PbGe3Te8 (P422)

This crystal was modelled from PbTe2 (I4/mcm) by replacing 75% of the Pb by Ge in an ordered pattern.

Method
The geometry is from r2SCAN (our DFT code, 500 eV cutoff) under symmetry constraints. Values from the hybrid HSE06 (our DFT code), PBEsol (our DFT code) and the machine-learned potential PET-MAD-S 1.6 follow a separate relaxation.

Computing times, on virtual CPUs of a shared AMD EPYC server
Method | k-points | One run
r2SCAN (our DFT code) | 5×5×4 | 1.9 min on 1 CPU
PBEsol (our DFT code) | 5×5×4 | 84 s on 1 CPU
r2SCAN+SOC (VASP) | 5×5×4 | not given
HSE06 (our DFT code) | 5×5×4 | 90 s on 8 CPUs
PET-MAD-S 1.6 | n/a | under 1 s on 1 CPU
One run is the wall time to compute the 12-atom cell from scratch, at fixed geometry with those k-points, plus any analysis of its bands, orbitals and charges, which differs between methods.

A machine-learned potential finds that this structure, once disturbed, distorts and gains at least 47 meV per atom. HSE06 tends to make a metal's bands too wide and its moments too large, so a GGA is often nearer to measurement. The density of states is a broadened average over interpolated bands, and can be 20% or more from the value at the Fermi level itself.

Structure
The crystal is tetragonal (P422). Its primitive cell in extended XYZ format, in Å:
12
Lattice="-4.8174 0 -4.8174 -4.8174 0 4.8174 0 7.6932 0" pbc="T T T"
Te -5.83 0.061 2.508
Te -5.83 3.786 -2.508
Te -3.805 3.786 2.508
Te -3.805 0.061 -2.508
Te -7.325 3.786 1.013
Te -2.309 0.061 1.013
Te -7.325 0.061 -1.013
Te -2.309 3.786 -1.013
Ge 0 5.77 0
Ge -4.817 1.923 0
Ge 0 1.923 0
Pb -4.817 5.77 0

Properties
Property | Method and value
Formation energy (eV/atom) | r2SCAN gives 0.070, HSE06 gives 0.039, PBEsol gives 0.007, PET-MAD-S 1.6 gives 0.040
Volume per atom (Å³) | r2SCAN gives 29.76, HSE06 gives 29.18, PBEsol gives 28.15, PET-MAD-S 1.6 gives 29.55
Density of states within 0.4 eV of E_F (states/eV per atom) | r2SCAN gives 0.21, HSE06 gives 0.15, PBEsol gives 0.29

It has no band gap in r2SCAN, and the states at the Fermi level are mainly Te p and Ge p. It has none in HSE06 either.

Stability
At 0 K, r2SCAN finds it unstable, with imaginary vibration at the zone centre (down to 111i cm⁻¹). In r2SCAN it is unstable against its elements.